Relaxed structures: Pt3Si

In Pt3Si, one Pt atom in 24 (site 2 of 3) was replaced by Ag or Ir. All runs used one cell of 32 atoms, in which the atoms and the lattice relaxed.

Pt3Si (C2/m), relaxed in HSEsol:
{"group": "C2/m", "cell": {"a": 7.645, "b": 7.755, "c": 5.34, "beta": 133.37}, "sites": [["Pt", "4g", 0, 0.1853, 0], ["Pt", "4h", 0, 0.2741, 0.5], ["Pt", "4i", 0.2162, 0.5, 0.3651], ["Si", "4i", 0.217, 0.5, 0.9305]]}

Ag substituting for Pt (site 2 of 3) in Pt3Si (C2/m), 1 in 24, relaxed in r2SCAN:
32
Lattice="0 7.8743 0 -0.3221 0 -7.9133 -7.5218 3.9371 3.9807" pbc="T T T"
Pt -2.165 2.142 -5.949
Pt -2.131 5.719 -5.926
Pt -4.298 3.922 -5.406
Pt -0.449 7.854 -5.329
Si -2.088 3.903 -4.276
Si -5.926 7.885 -4.255
Pt -3.973 9.28 -3.969
Pt -0.191 5.342 -3.933
Pt -4.013 6.429 -3.946
Pt -7.773 10.416 -3.909
Si -5.925 4.083 -3.757
Si -2.075 7.84 -3.625
Pt -3.714 3.917 -2.572
Pt -7.514 7.85 -2.527
Pt -2.033 1.782 -1.976
Pt -5.843 5.692 -1.96
Pt -1.999 6.079 -1.952
Ag -5.843 9.957 -1.96
Pt -0.331 3.934 -1.409
Pt -4.171 7.85 -1.394
Si -1.923 7.858 -0.304
Si -5.761 4.083 -0.164
Pt -0.05 1.464 -0.001
Pt -3.913 2.542 -0.011
Pt -3.791 5.401 0.013
Pt -7.672 6.429 0.025
Si -1.918 3.921 0.316
Si -5.759 7.885 0.334
Pt -3.51 7.871 1.421
Pt -7.388 3.922 1.486
Pt -5.682 6.079 1.996
Pt -5.682 9.654 1.996

Ag substituting for Pt (site 2 of 3) in Pt3Si (C2/m), 1 in 24, relaxed in PBEsol:
32
Lattice="0 7.7859 0 -0.2995 0 -7.8114 -7.5621 3.893 3.9526" pbc="T T T"
Pt -2.155 2.102 -5.858
Pt -2.126 5.679 -5.846
Pt -4.263 3.88 -5.348
Pt -0.401 7.773 -5.305
Si -2.085 3.867 -4.158
Si -5.938 7.791 -4.133
Pt -0.17 5.314 -3.888
Pt -4.013 6.333 -3.885
Pt -3.985 9.207 -3.9
Pt -7.802 10.261 -3.841
Si -5.937 4.018 -3.726
Si -2.071 7.76 -3.63
Pt -3.754 3.88 -2.483
Pt -7.572 7.768 -2.431
Pt -2.03 1.786 -1.942
Pt -5.859 5.654 -1.918
Pt -2 5.995 -1.93
Ag -5.859 9.841 -1.918
Pt -0.288 3.891 -1.425
Pt -4.146 7.768 -1.404
Si -1.932 7.767 -0.246
Si -5.781 4.018 -0.109
Pt -0.045 1.463 0.005
Pt -3.916 2.475 0.006
Pt -3.811 5.356 0.019
Pt -7.705 6.333 0.05
Si -1.924 3.874 0.269
Si -5.779 7.791 0.298
Pt -3.568 7.784 1.448
Pt -7.455 3.88 1.513
Pt -5.709 5.987 1.988
Pt -5.709 9.565 1.988

Ag substituting for Pt (site 2 of 3) in Pt3Si (C2/m), 1 in 24, relaxed in HSEsol:
32
Lattice="0 7.7667 0 -0.3011 0 -7.7872 -7.496 3.8834 3.9361" pbc="T T T"
Pt -2.141 2.115 -5.847
Pt -2.111 5.645 -5.829
Pt -4.247 3.872 -5.326
Pt -0.416 7.752 -5.274
Si -2.068 3.855 -4.16
Si -5.886 7.773 -4.133
Pt -0.175 5.29 -3.872
Pt -3.981 6.324 -3.874
Pt -3.95 9.173 -3.894
Pt -7.735 10.249 -3.832
Si -5.892 4.015 -3.716
Si -2.057 7.738 -3.606
Pt -3.708 3.868 -2.492
Pt -7.492 7.745 -2.442
Pt -2.014 1.762 -1.937
Pt -5.81 5.616 -1.915
Pt -1.984 5.998 -1.919
Ag -5.81 9.823 -1.915
Pt -0.301 3.881 -1.409
Pt -4.128 7.745 -1.388
Si -1.914 7.753 -0.254
Si -5.729 4.015 -0.114
Pt -0.044 1.454 0.004
Pt -3.886 2.482 0.003
Pt -3.78 5.338 0.017
Pt -7.64 6.324 0.045
Si -1.909 3.87 0.275
Si -5.734 7.773 0.303
Pt -3.523 7.764 1.431
Pt -7.374 3.872 1.496
Pt -5.66 5.992 1.979
Pt -5.66 9.525 1.979

Ag substituting for Pt (site 2 of 3) in Pt3Si (C2/m), 1 in 24, relaxed in HSE06:
32
Lattice="0 7.8416 0 -0.309 0 -7.8615 -7.5226 3.9208 3.9671" pbc="T T T"
Pt -2.155 2.145 -5.907
Pt -2.122 5.688 -5.885
Pt -4.284 3.907 -5.371
Pt -0.438 7.825 -5.309
Si -2.078 3.89 -4.22
Si -5.911 7.847 -4.195
Pt -0.181 5.329 -3.906
Pt -4 6.393 -3.914
Pt -3.966 9.25 -3.937
Pt -7.767 10.362 -3.876
Si -5.921 4.062 -3.747
Si -2.069 7.811 -3.623
Pt -3.709 3.905 -2.535
Pt -7.508 7.816 -2.486
Pt -2.026 1.767 -1.958
Pt -5.835 5.656 -1.938
Pt -1.992 6.066 -1.936
Ag -5.835 9.922 -1.938
Pt -0.32 3.918 -1.411
Pt -4.162 7.816 -1.39
Si -1.922 7.83 -0.274
Si -5.749 4.062 -0.129
Pt -0.047 1.464 0.002
Pt -3.904 2.52 0
Pt -3.792 5.385 0.016
Pt -7.67 6.393 0.037
Si -1.917 3.909 0.292
Si -5.759 7.847 0.319
Pt -3.518 7.839 1.429
Pt -7.386 3.907 1.495
Pt -5.681 6.06 1.993
Pt -5.681 9.605 1.993

Ir substituting for Pt (site 2 of 3) in Pt3Si (C2/m), 1 in 24, relaxed in r2SCAN:
32
Lattice="0 7.8378 0 -0.3449 0 -7.8677 -7.5269 3.9189 3.9351" pbc="T T T"
Pt -2.182 2.145 -5.892
Pt -2.193 5.692 -5.9
Pt -0.508 7.84 -5.364
Pt -4.373 3.928 -5.328
Si -2.101 3.932 -4.231
Si -5.949 7.847 -4.226
Pt -0.176 2.497 -3.931
Pt -7.859 5.342 -3.936
Pt -4.018 6.416 -3.936
Pt -4.033 9.29 -3.929
Si -5.944 3.873 -3.576
Si -2.093 7.851 -3.636
Pt -3.687 3.921 -2.503
Pt -7.542 7.845 -2.51
Pt -2.001 1.773 -1.967
Pt -5.861 5.712 -1.966
Pt -2.013 6.064 -1.975
Ir -5.861 9.963 -1.966
Pt -0.343 3.918 -1.406
Pt -4.18 7.845 -1.421
Si -5.778 3.873 -0.356
Si -1.917 7.836 -0.312
Pt -3.839 2.467 0.002
Pt -3.863 5.342 0.004
Pt -0.01 6.386 -0.002
Pt -7.689 9.29 -0.003
Si -1.933 3.917 0.313
Si -5.772 7.847 0.294
Pt -7.349 3.928 1.396
Pt -3.507 7.837 1.407
Pt -5.688 6.08 1.968
Pt -5.688 9.61 1.968

Ir substituting for Pt (site 2 of 3) in Pt3Si (C2/m), 1 in 24, relaxed in PBEsol:
32
Lattice="0 7.7536 0 -0.3238 0 -7.7751 -7.5632 3.8768 3.9106" pbc="T T T"
Pt -2.173 2.102 -5.819
Pt -2.182 5.65 -5.825
Pt -4.332 3.885 -5.291
Pt -0.455 7.755 -5.334
Si -2.098 3.889 -4.128
Si -5.958 7.762 -4.111
Pt -0.167 2.443 -3.885
Pt -7.875 5.311 -3.869
Pt -4.02 6.32 -3.878
Pt -4.034 9.213 -3.873
Si -5.951 3.833 -3.57
Si -2.088 7.766 -3.635
Pt -3.731 3.878 -2.43
Pt -7.597 7.76 -2.427
Pt -2.005 1.773 -1.939
Pt -5.875 5.669 -1.926
Pt -2.013 5.979 -1.944
Ir -5.875 9.841 -1.926
Pt -0.302 3.876 -1.425
Pt -4.152 7.76 -1.426
Si -5.799 3.833 -0.283
Si -1.926 7.753 -0.253
Pt -3.853 2.418 0.013
Pt -3.875 5.311 0.016
Pt -0.009 6.295 -0.002
Pt -7.716 9.213 0.02
Si -1.937 3.876 0.265
Si -5.791 7.762 0.258
Pt -7.417 3.885 1.439
Pt -3.561 7.752 1.437
Pt -5.713 5.996 1.961
Pt -5.713 9.526 1.961

Ir substituting for Pt (site 2 of 3) in Pt3Si (C2/m), 1 in 24, relaxed in HSEsol:
32
Lattice="0 7.7328 0 -0.325 0 -7.742 -7.4988 3.8664 3.8902" pbc="T T T"
Pt -2.158 2.115 -5.795
Pt -2.168 5.614 -5.8
Pt -4.318 3.873 -5.262
Pt -0.47 7.735 -5.303
Si -2.079 3.88 -4.117
Si -5.907 7.74 -4.101
Pt -0.168 2.443 -3.868
Pt -7.812 5.293 -3.856
Pt -3.987 6.31 -3.864
Pt -4.003 9.185 -3.858
Si -2.076 7.746 -3.616
Si -5.907 3.822 -3.549
Pt -3.685 3.868 -2.43
Pt -7.519 7.741 -2.428
Pt -1.988 1.748 -1.933
Pt -5.827 5.636 -1.921
Pt -1.998 5.982 -1.938
Ir -5.827 9.834 -1.921
Pt -0.32 3.865 -1.41
Pt -4.135 7.741 -1.414
Si -5.747 3.822 -0.293
Si -1.904 7.732 -0.261
Pt -3.82 2.416 0.011
Pt -3.842 5.293 0.014
Pt -0.01 6.282 -0.001
Pt -7.651 9.185 0.015
Si -1.926 3.865 0.27
Si -5.747 7.74 0.259
Pt -7.336 3.873 1.419
Pt -3.51 7.731 1.419
Pt -5.665 5.999 1.95
Pt -5.665 9.477 1.95

Ir substituting for Pt (site 2 of 3) in Pt3Si (C2/m), 1 in 24, relaxed in HSE06:
32
Lattice="0 7.8098 0 -0.329 0 -7.8139 -7.5226 3.9049 3.9233" pbc="T T T"
Pt -2.179 5.656 -5.855
Pt -2.167 2.15 -5.849
Pt -4.357 3.913 -5.299
Pt -0.496 7.811 -5.341
Si -2.087 3.918 -4.173
Si -5.927 7.819 -4.158
Pt -0.169 2.477 -3.904
Pt -7.838 5.336 -3.895
Pt -4.003 6.382 -3.901
Pt -4.017 9.27 -3.894
Si -5.929 3.858 -3.565
Si -2.086 7.823 -3.633
Pt -3.677 3.906 -2.465
Pt -7.526 7.819 -2.465
Pt -1.993 1.751 -1.951
Pt -2.006 6.055 -1.957
Pt -5.848 5.678 -1.941
Ir -5.848 9.943 -1.941
Pt -0.342 3.904 -1.411
Pt -4.169 7.819 -1.418
Si -5.766 3.858 -0.318
Si -1.908 7.808 -0.28
Pt -3.833 2.447 0.009
Pt -3.857 5.336 0.013
Pt -0.011 6.352 0
Pt -7.678 9.27 0.012
Si -1.935 3.903 0.288
Si -5.768 7.819 0.275
Pt -7.339 3.913 1.416
Pt -3.502 7.809 1.419
Pt -5.683 6.075 1.966
Pt -5.683 9.559 1.966
